Relaxed structures: CdHg3Se2Te2

Biaxial strain was applied to CdHg3Se2Te2 in the (001) plane. Positive strain is tensile. Indices refer to the conventional cell of the ordered crystal (Pm). On the hexagonal axes of the simpler crystal in which Hg and Cd aren't told apart, (001) is of the type {0001}. The atoms and the rest of the lattice relaxed, so that the only stress is the imposed one.

CdHg3Se2Te2 (Pm), -1.2% biaxial strain in the (001) plane, relaxed in PBEsol (VASP):
{"group": "Pm", "cell": {"a": 7.646, "b": 4.423, "c": 7.803, "beta": 109.01}, "sites": [["Cd", "1a", 0.7564, 0, 0.2682], ["Hg", "1a", 0.2485, 0, 0.7341], ["Hg", "1b", 0.2499, 0.5, 0.2557], ["Hg", "1b", 0.741, 0.5, 0.7316], ["Se", "1a", 0.1251, 0, 0.3755], ["Se", "1b", 0.6241, 0.5, 0.3734], ["Te", "1a", 0.63, 0, 0.885], ["Te", "1b", 0.1249, 0.5, 0.8765]]}

CdHg3Se2Te2 (Pm), -2.4% biaxial strain in the (001) plane, relaxed in PBEsol (VASP):
{"group": "Pm", "cell": {"a": 7.553, "b": 4.369, "c": 7.868, "beta": 108.62}, "sites": [["Cd", "1a", 0.7562, 0, 0.2672], ["Hg", "1a", 0.2492, 0, 0.7319], ["Hg", "1b", 0.2477, 0.5, 0.2519], ["Hg", "1b", 0.7392, 0.5, 0.7282], ["Se", "1a", 0.1265, 0, 0.3784], ["Se", "1b", 0.6238, 0.5, 0.3756], ["Te", "1a", 0.6322, 0, 0.8887], ["Te", "1b", 0.1252, 0.5, 0.8782]]}

CdHg3Se2Te2 (Pm), -3.6% biaxial strain in the (001) plane, relaxed in PBEsol (VASP):
{"group": "Pm", "cell": {"a": 7.46, "b": 4.315, "c": 7.935, "beta": 108.23}, "sites": [["Cd", "1a", 0.7564, 0, 0.2673], ["Hg", "1a", 0.2501, 0, 0.7289], ["Hg", "1b", 0.2454, 0.5, 0.2467], ["Hg", "1b", 0.7366, 0.5, 0.7256], ["Se", "1a", 0.1284, 0, 0.3806], ["Se", "1b", 0.6235, 0.5, 0.3785], ["Te", "1a", 0.6344, 0, 0.8934], ["Te", "1b", 0.1252, 0.5, 0.879]]}

CdHg3Se2Te2 (Pm), -3.6% biaxial strain in the (001) plane, other dimensions held, relaxed in PBEsol (VASP):
{"group": "Pm", "cell": {"a": 7.46, "b": 4.315, "c": 7.711, "beta": 108.76}, "sites": [["Cd", "1a", 0.7717, 0, 0.2809], ["Hg", "1a", 0.2848, 0, 0.7763], ["Hg", "1b", 0.2109, 0.5, 0.2422], ["Hg", "1b", 0.7156, 0.5, 0.6909], ["Se", "1a", 0.1396, 0, 0.4055], ["Se", "1b", 0.6009, 0.5, 0.3417], ["Te", "1a", 0.6657, 0, 0.894], ["Te", "1b", 0.1108, 0.5, 0.8686]]}
